Relaxed structures: NbWMo2S8

One point defect at a time was put into NbWMo2S8: Mo vacancy (site 1 of 2); W-on-Mo antisite (site 2 of 2). The perfect cell has 24 atoms. Its lattice was held, and the atoms relaxed.

A neutral Mo vacancy (site 1 of 2) in NbWMo2S8 (Pmm2), 24-atom cell, relaxed in rev-vdW-DF2 (VASP) (doubtful: the cell, or its vacuum, may be too small for this result):
23
Lattice="6.4214 0 0 -3.2107 0 -5.566 0 12.1712 0" pbc="T T T"
S -2.152 10.4 -4.822
S 2.145 10.4 -4.822
Mo -1.608 6.068 -4.617
Mo 1.601 6.068 -4.617
S -1.497 1.371 -4.488
S 1.491 1.371 -4.488
Mo 3.207 0.092 -3.718
S -0.003 4.512 -3.697
S 3.207 4.502 -3.695
S -0.003 7.632 -3.699
S 3.207 7.602 -3.675
S -0.003 10.8 -2.198
S 3.207 1.65 -1.852
W -0.003 6.069 -1.849
W 3.207 6.059 -1.84
S 3.207 10.703 -1.825
S -0.003 1.855 -1.655
Nb 1.472 0.096 -0.97
Nb 4.943 0.096 -0.97
S 1.601 4.516 -0.909
S 4.814 4.516 -0.909
S 1.602 7.623 -0.92
S 4.812 7.623 -0.92

A neutral W-on-Mo antisite (site 2 of 2) in NbWMo2S8 (Pmm2), 24-atom cell, relaxed in rev-vdW-DF2 (VASP):
{"group": "Amm2", "cell": {"a": 12.171, "b": 6.421, "c": 11.132}, "sites": [["Mo", "2b", 0.5, 0, 0.1665], ["Mo", "4d", 0, 0.25, 0.0824], ["Nb", "2a", 0, 0, 0.3348], ["Nb", "2a", 0, 0, 0.8348], ["S", "4c", 0.1281, 0, 0.6645], ["S", "4c", 0.1281, 0, 0.1645], ["S", "4c", 0.372, 0, 0.3334], ["S", "4c", 0.3721, 0, 0.8332], ["S", "8f", 0.1303, 0.25, 0.4189], ["S", "8f", 0.372, 0.2498, 0.5831], ["W", "2b", 0.5, 0, 0.666], ["W", "4e", 0.5, 0.2492, 0.4168]]}
